Relaxed structures: Ga2Al2PAs3

One point defect at a time was put into Ga2Al2PAs3: As-on-Al antisite (next to 1 As and 3 P); As vacancy (next to 1 Al and 3 Ga); P interstitial. The perfect cell has 32 atoms. Its lattice was held, and the atoms relaxed.

Ga2Al2PAs3 (P3m1), relaxed in PBE (VASP):
{"group": "P3m1", "cell": {"a": 4.007, "c": 13.179}, "sites": [["Al", "1a", 0, 0, 0.7565], ["Al", "1c", "2/3", "1/3", 0.9943], ["As", "1a", 0, 0, 0.0587], ["As", "1a", 0, 0, 0.5675], ["As", "1c", "2/3", "1/3", 0.3128], ["Ga", "1a", 0, 0, 0.2478], ["Ga", "1c", "2/3", "1/3", 0.502], ["P", "1c", "2/3", "1/3", 0.8124]]}

A neutral As-on-Al antisite (next to 1 As and 3 P) in Ga2Al2PAs3 (P3m1), 32-atom cell, relaxed in PBE (VASP):
{"group": "P3m1", "cell": {"a": 8.015, "c": 13.179}, "sites": [["Al", "1b", "1/3", "2/3", 0.0058], ["Al", "3d", 0.0002, 0.5001, 0.2438], ["Al", "3d", 0.3364, 0.1682, 0.0049], ["As", "1a", 0, 0, 0.2406], ["As", "1a", 0, 0, 0.438], ["As", "1a", 0, 0, 0.9439], ["As", "1b", "1/3", "2/3", 0.6868], ["As", "3d", 0.0007, 0.5003, 0.4324], ["As", "3d", 0.0011, 0.5006, 0.9405], ["As", "3d", 0.3329, 0.1665, 0.6879], ["Ga", "1a", 0, 0, 0.7542], ["Ga", "1b", "1/3", "2/3", 0.4986], ["Ga", "3d", 0.0005, 0.5002, 0.752], ["Ga", "3d", 0.3365, 0.1683, 0.4989], ["P", "1b", "1/3", "2/3", 0.1876], ["P", "3d", 0.3511, 0.1756, 0.1852]]}

A neutral As vacancy (next to 1 Al and 3 Ga) in Ga2Al2PAs3 (P3m1), 32-atom cell, spin-polarized, relaxed in PBE (VASP):
{"group": "P3m1", "cell": {"a": 8.015, "c": 13.179}, "sites": [["Al", "1a", 0, 0, 0.2353], ["Al", "1b", "1/3", "2/3", 0.005], ["Al", "3d", 0.0047, 0.5024, 0.2478], ["Al", "3d", 0.3337, 0.1669, 0.0072], ["As", "1a", 0, 0, 0.9442], ["As", "1b", "1/3", "2/3", 0.687], ["As", "3d", 0.3306, 0.1653, 0.6847], ["As", "3d", 0.5003, 0.0006, 0.9416], ["As", "3d", 0.5011, 0.0021, 0.435], ["Ga", "1a", 0, 0, 0.7547], ["Ga", "1b", "1/3", "2/3", 0.4965], ["Ga", "3d", 0.306, 0.153, 0.4923], ["Ga", "3d", 0.5005, 0.001, 0.7501], ["P", "1b", "1/3", "2/3", 0.1867], ["P", "3d", 0.335, 0.1675, 0.1913]]}

A neutral P interstitial in Ga2Al2PAs3 (P3m1), 32-atom cell, relaxed in PBE (VASP):
33
Lattice="8.0148 0 0 -4.0074 6.941 0 0 0 13.1795" pbc="T T T"
Al 3.938 2.304 0.117
Al -2.091 5.743 0.117
Al 1.876 5.788 0.151
P -0.194 1.081 2.129
P 0.909 2.992 2.129
P 4.009 2.294 2.518
P -2.047 5.687 2.518
P 1.878 5.786 2.553
Al 2.032 1.07 3.247
Al 3.894 4.622 3.238
Al 5.862 1.068 3.362
Al -0.059 4.695 3.362
As 1.893 1.151 5.72
As 3.894 4.623 5.72
As 5.904 1.152 5.809
As -0.11 4.618 5.809
Ga -0.094 2.298 6.631
Ga 3.886 2.324 6.603
Ga -2.134 5.78 6.603
Ga 1.912 5.767 6.635
As -0.086 2.293 9.11
As 3.909 2.325 9.078
As -2.123 5.759 9.078
As 1.905 5.771 9.106
Ga 1.939 1.125 9.919
Ga 5.899 1.148 9.939
Ga -0.109 4.625 9.939
Ga 3.897 4.622 9.992
As 2.009 1.083 12.381
As 5.922 1.15 12.411
As -0.1 4.603 12.411
As 3.886 4.627 12.484
Al 0.009 2.238 13.157
